Computed properties of LiBiTa2N4 (I-4m2)

The starting structure is that of MgZrN2 (I4_1/amd), with Zr replaced by Ta and Mg replaced by equal parts of Li and Bi in one ordered arrangement.

We optimised the atoms and lattice with plane-wave PBEsol in VASP, keeping the symmetry. For comparison we relaxed it with the machine-learned potential PET-MAD-S 1.6.

Computing times, on virtual CPUs of a shared server
Method | k-points | One run
PBEsol (VASP) | 12×12×12 | 5.3 min on 1 CPU
PET-MAD-S 1.6 | n/a | under 1 s on 1 CPU
One run is the wall time to compute the 8-atom cell from scratch, at fixed geometry with those k-points, plus any analysis of its bands, orbitals and charges, which differs between methods.

A machine-learned potential finds that this structure, once disturbed, distorts and gains at least 297 meV per atom. The density of states is a broadened average over interpolated bands, and can be 20% or more from the value at the Fermi level itself.

Method | Formation energy (eV/atom) | Volume per atom (Å³) | Density of states at E_F (states/eV per atom)
PBEsol | −0.408 | 11.56 | 0.34
PET-MAD-S 1.6 | −0.401 | 11.65 | n/a

It has no band gap in PBEsol, and the states at the Fermi level are mainly Ta d and N p. Local-orbital PBEsol in the program SIESTA disagrees on the formation energy, giving −0.565 eV/atom.

At 0 K, PET-MAD-S 1.6 finds it unstable, with imaginary vibration at the zone centre (down to 101i cm⁻¹).

{"space_group": "I-4m2 (No. 119)", "abc_angstrom": [4.506, 4.506, 9.105], "angles": [90, 90, 90], "sites": [["Li", "2d", 0.5, 0, 0.25], ["N", "4f", 0, 0.5, 0.0093], ["N", "4e", 0, 0, 0.2366], ["Ta", "2c", 0, 0.5, 0.25], ["Ta", "2a", 0, 0, 0], ["Bi", "2b", 0, 0, 0.5]]}